Relaxed structures: SnSe2

A uniaxial stress strained SnSe2 along [11-20]. Positive strain is tensile. The atoms and the rest of the lattice relaxed, so that the only stress is the imposed one.

SnSe2 (P-3m1), relaxed in HSE06+D3(BJ) (VASP):
{"group": "P-3m1", "cell": {"a": 3.781, "c": 6.006}, "sites": [["Se", "2d", "1/3", "2/3", 0.2604], ["Sn", "1a", 0, 0, 0]]}

SnSe2 (P-3m1), +1.5% uniaxial strain along [11-20], relaxed in r2SCAN+D3(BJ) (our DFT code):
{"group": "C2/m", "cell": {"a": 6.602, "b": 3.882, "c": 6.195, "beta": 90.1}, "sites": [["Se", "4i", 0.1667, 0.5, 0.2529], ["Sn", "2a", 0, 0, 0]]}

SnSe2 (P-3m1), +1.5% uniaxial strain along [11-20], relaxed in rVV10 (our DFT code):
{"group": "C2/m", "cell": {"a": 6.795, "b": 3.993, "c": 6.003, "beta": 90.05}, "sites": [["Se", "4i", 0.1665, 0.5, 0.267], ["Sn", "2a", 0, 0, 0]]}

SnSe2 (P-3m1), +1.5% uniaxial strain along [11-20], relaxed in r2SCAN+rVV10 (our DFT code):
{"group": "C2/m", "cell": {"a": 6.604, "b": 3.883, "c": 6.199, "beta": 90.11}, "sites": [["Se", "4i", 0.1667, 0.5, 0.2531], ["Sn", "2a", 0, 0, 0]]}

SnSe2 (P-3m1), +1.5% uniaxial strain along [11-20], relaxed in HSE06+D3(BJ) (VASP):
{"group": "C2/m", "cell": {"a": 6.526, "b": 3.837, "c": 5.973, "beta": 90.16}, "sites": [["Se", "4i", 0.1668, 0.5, 0.2605], ["Sn", "2a", 0, 0, 0]]}

SnSe2 (P-3m1), +1.5% uniaxial strain along [11-20], relaxed in LDA (CP2K):
{"group": "C2/m", "cell": {"a": 6.578, "b": 3.864, "c": 5.848, "beta": 90.12}, "sites": [["Se", "4i", 0.1666, 0.5, 0.2668], ["Sn", "2a", 0, 0, 0]]}

SnSe2 (P-3m1), +3% uniaxial strain along [11-20], relaxed in r2SCAN+D3(BJ) (our DFT code):
{"group": "C2/m", "cell": {"a": 6.578, "b": 3.94, "c": 6.159, "beta": 90.12}, "sites": [["Se", "4i", 0.1667, 0.5, 0.2532], ["Sn", "2a", 0, 0, 0]]}

SnSe2 (P-3m1), +3% uniaxial strain along [11-20], relaxed in rVV10 (our DFT code):
{"group": "C2/m", "cell": {"a": 6.788, "b": 4.052, "c": 5.934, "beta": 90.02}, "sites": [["Se", "4i", 0.1662, 0.5, 0.2687], ["Sn", "2a", 0, 0, 0]]}

SnSe2 (P-3m1), +3% uniaxial strain along [11-20], relaxed in r2SCAN+rVV10 (our DFT code):
{"group": "C2/m", "cell": {"a": 6.58, "b": 3.941, "c": 6.163, "beta": 90.16}, "sites": [["Se", "4i", 0.1667, 0.5, 0.2534], ["Sn", "2a", 0, 0, 0]]}

SnSe2 (P-3m1), +3% uniaxial strain along [11-20], relaxed in HSE06+D3(BJ) (VASP):
{"group": "C2/m", "cell": {"a": 6.504, "b": 3.894, "c": 5.941, "beta": 90.23}, "sites": [["Se", "4i", 0.1668, 0.5, 0.2606], ["Sn", "2a", 0, 0, 0]]}

SnSe2 (P-3m1), +3% uniaxial strain along [11-20], relaxed in LDA (CP2K):
{"group": "C2/m", "cell": {"a": 6.562, "b": 3.921, "c": 5.789, "beta": 90.17}, "sites": [["Se", "4i", 0.1663, 0.5, 0.2683], ["Sn", "2a", 0, 0, 0]]}

SnSe2 (P-3m1), +4.5% uniaxial strain along [11-20], relaxed in r2SCAN+D3(BJ) (our DFT code):
{"group": "C2/m", "cell": {"a": 6.553, "b": 3.997, "c": 6.123, "beta": 90.04}, "sites": [["Se", "4i", 0.1663, 0.5, 0.2535], ["Sn", "2a", 0, 0, 0]]}

SnSe2 (P-3m1), +4.5% uniaxial strain along [11-20], relaxed in rVV10 (our DFT code):
{"group": "C2/m", "cell": {"a": 6.773, "b": 4.111, "c": 5.863, "beta": 90.22}, "sites": [["Se", "4i", 0.1648, 0.5, 0.7292], ["Sn", "2a", 0, 0, 0]]}

SnSe2 (P-3m1), +4.5% uniaxial strain along [11-20], relaxed in r2SCAN+rVV10 (our DFT code):
{"group": "C2/m", "cell": {"a": 6.555, "b": 3.998, "c": 6.125, "beta": 90.1}, "sites": [["Se", "4i", 0.1664, 0.5, 0.2538], ["Sn", "2a", 0, 0, 0]]}

SnSe2 (P-3m1), +4.5% uniaxial strain along [11-20], relaxed in HSE06+D3(BJ) (VASP):
{"group": "C2/m", "cell": {"a": 6.481, "b": 3.951, "c": 5.911, "beta": 90.21}, "sites": [["Se", "4i", 0.1665, 0.5, 0.2608], ["Sn", "2a", 0, 0, 0]]}

SnSe2 (P-3m1), +4.5% uniaxial strain along [11-20], relaxed in LDA (CP2K):
{"group": "C2/m", "cell": {"a": 6.55, "b": 3.978, "c": 5.704, "beta": 90.08}, "sites": [["Se", "4i", 0.1652, 0.5, 0.2711], ["Sn", "2a", 0, 0, 0]]}

SnSe2 (P-3m1), +4.5% uniaxial strain along [11-20], other dimensions held, relaxed in r2SCAN+D3(BJ) (our DFT code):
{"group": "C2/m", "cell": {"a": 6.625, "b": 3.997, "c": 6.228, "beta": 90.0}, "sites": [["Se", "4i", 0.1665, 0.5, 0.7513], ["Sn", "2a", 0, 0, 0]]}

SnSe2 (P-3m1), +4.5% uniaxial strain along [11-20], other dimensions held, relaxed in rVV10 (our DFT code):
{"group": "C2/m", "cell": {"a": 6.814, "b": 4.111, "c": 6.051, "beta": 90.0}, "sites": [["Se", "4i", 0.1663, 0.5, 0.7372], ["Sn", "2a", 0, 0, 0]]}

SnSe2 (P-3m1), +4.5% uniaxial strain along [11-20], other dimensions held, relaxed in r2SCAN+rVV10 (our DFT code):
{"group": "C2/m", "cell": {"a": 6.626, "b": 3.998, "c": 6.233, "beta": 90.0}, "sites": [["Se", "4i", 0.1665, 0.5, 0.7511], ["Sn", "2a", 0, 0, 0]]}

SnSe2 (P-3m1), +4.5% uniaxial strain along [11-20], other dimensions held, relaxed in HSE06+D3(BJ) (VASP):
{"group": "C2/m", "cell": {"a": 6.548, "b": 3.951, "c": 6.005, "beta": 90.0}, "sites": [["Se", "4i", 0.1664, 0.5, 0.7438], ["Sn", "2a", 0, 0, 0]]}

SnSe2 (P-3m1), +4.5% uniaxial strain along [11-20], other dimensions held, relaxed in LDA (CP2K):
{"group": "C2/m", "cell": {"a": 6.594, "b": 3.978, "c": 5.903, "beta": 90.0}, "sites": [["Se", "4i", 0.166, 0.5, 0.738], ["Sn", "2a", 0, 0, 0]]}
